Relaxed structures: Y4Po3Te

In Y4Po3Te, every Y atom was replaced by Sc or Pb. Each began in the structure of Y4Po3Te, and the atoms and the lattice relaxed within its symmetry.

Y4Po3Te (Pm-3m), relaxed in optB88-vdW (VASP):
{"group": "Pm-3m", "cell": {"a": 6.29}, "sites": [["Po", "3d", 0, 0, 0.5], ["Te", "1b", 0.5, 0.5, 0.5], ["Y", "1a", 0, 0, 0], ["Y", "3c", 0, 0.5, 0.5]]}

Y4Po3Te (Pm-3m), relaxed in mBEEF (VASP):
{"group": "Pm-3m", "cell": {"a": 6.275}, "sites": [["Po", "3d", 0, 0, 0.5], ["Te", "1b", 0.5, 0.5, 0.5], ["Y", "1a", 0, 0, 0], ["Y", "3c", 0, 0.5, 0.5]]}

Y4Po3Te (Pm-3m), relaxed in MS2 (VASP):
{"group": "Pm-3m", "cell": {"a": 6.239}, "sites": [["Po", "3d", 0, 0, 0.5], ["Te", "1b", 0.5, 0.5, 0.5], ["Y", "1a", 0, 0, 0], ["Y", "3c", 0, 0.5, 0.5]]}

Y4Po3Te (Pm-3m), relaxed in HISS (our DFT code):
{"group": "Pm-3m", "cell": {"a": 6.264}, "sites": [["Po", "3d", 0, 0, 0.5], ["Te", "1b", 0.5, 0.5, 0.5], ["Y", "1a", 0, 0, 0], ["Y", "3c", 0, 0.5, 0.5]]}

Sc4Po3Te (Pm-3m), relaxed in PBEsol (our DFT code):
{"group": "Pm-3m", "cell": {"a": 5.944}, "sites": [["Po", "3d", 0, 0, 0.5], ["Sc", "1a", 0, 0, 0], ["Sc", "3c", 0, 0.5, 0.5], ["Te", "1b", 0.5, 0.5, 0.5]]}

Sc4Po3Te (Pm-3m), relaxed in mBEEF (VASP):
{"group": "Pm-3m", "cell": {"a": 6.013}, "sites": [["Po", "3d", 0, 0, 0.5], ["Sc", "1a", 0, 0, 0], ["Sc", "3c", 0, 0.5, 0.5], ["Te", "1b", 0.5, 0.5, 0.5]]}

Sc4Po3Te (Pm-3m), relaxed in MS2 (VASP):
{"group": "Pm-3m", "cell": {"a": 5.979}, "sites": [["Po", "3d", 0, 0, 0.5], ["Sc", "1a", 0, 0, 0], ["Sc", "3c", 0, 0.5, 0.5], ["Te", "1b", 0.5, 0.5, 0.5]]}

Sc4Po3Te (Pm-3m), relaxed in HISS (our DFT code):
{"group": "Pm-3m", "cell": {"a": 5.988}, "sites": [["Po", "3d", 0, 0, 0.5], ["Sc", "1a", 0, 0, 0], ["Sc", "3c", 0, 0.5, 0.5], ["Te", "1b", 0.5, 0.5, 0.5]]}

Sc4Po3Te (Pm-3m), relaxed in HSE06 (our DFT code):
{"group": "Pm-3m", "cell": {"a": 5.992}, "sites": [["Po", "3d", 0, 0, 0.5], ["Sc", "1a", 0, 0, 0], ["Sc", "3c", 0, 0.5, 0.5], ["Te", "1b", 0.5, 0.5, 0.5]]}

Sc4Po3Te (Pm-3m), relaxed in optB88-vdW (SIESTA):
{"group": "Pm-3m", "cell": {"a": 6.05}, "sites": [["Po", "3d", 0, 0, 0.5], ["Sc", "1a", 0, 0, 0], ["Sc", "3c", 0, 0.5, 0.5], ["Te", "1b", 0.5, 0.5, 0.5]]}

Pb4Po3Te (Pm-3m), relaxed in PBEsol (our DFT code):
{"group": "Pm-3m", "cell": {"a": 6.543}, "sites": [["Pb", "1a", 0, 0, 0], ["Pb", "3c", 0, 0.5, 0.5], ["Po", "3d", 0, 0, 0.5], ["Te", "1b", 0.5, 0.5, 0.5]]}

Pb4Po3Te (Pm-3m), relaxed in optB88-vdW (VASP):
{"group": "Pm-3m", "cell": {"a": 6.645}, "sites": [["Pb", "1a", 0, 0, 0], ["Pb", "3c", 0, 0.5, 0.5], ["Po", "3d", 0, 0, 0.5], ["Te", "1b", 0.5, 0.5, 0.5]]}

Pb4Po3Te (Pm-3m), relaxed in mBEEF (VASP):
{"group": "Pm-3m", "cell": {"a": 6.569}, "sites": [["Pb", "1a", 0, 0, 0], ["Pb", "3c", 0, 0.5, 0.5], ["Po", "3d", 0, 0, 0.5], ["Te", "1b", 0.5, 0.5, 0.5]]}

Pb4Po3Te (Pm-3m), relaxed in MS2 (VASP):
{"group": "Pm-3m", "cell": {"a": 6.522}, "sites": [["Pb", "1a", 0, 0, 0], ["Pb", "3c", 0, 0.5, 0.5], ["Po", "3d", 0, 0, 0.5], ["Te", "1b", 0.5, 0.5, 0.5]]}

Pb4Po3Te (Pm-3m), relaxed in HISS (our DFT code):
{"group": "Pm-3m", "cell": {"a": 6.598}, "sites": [["Pb", "1a", 0, 0, 0], ["Pb", "3c", 0, 0.5, 0.5], ["Po", "3d", 0, 0, 0.5], ["Te", "1b", 0.5, 0.5, 0.5]]}

Pb4Po3Te (Pm-3m), relaxed in HSE06 (our DFT code):
{"group": "Pm-3m", "cell": {"a": 6.616}, "sites": [["Pb", "1a", 0, 0, 0], ["Pb", "3c", 0, 0.5, 0.5], ["Po", "3d", 0, 0, 0.5], ["Te", "1b", 0.5, 0.5, 0.5]]}
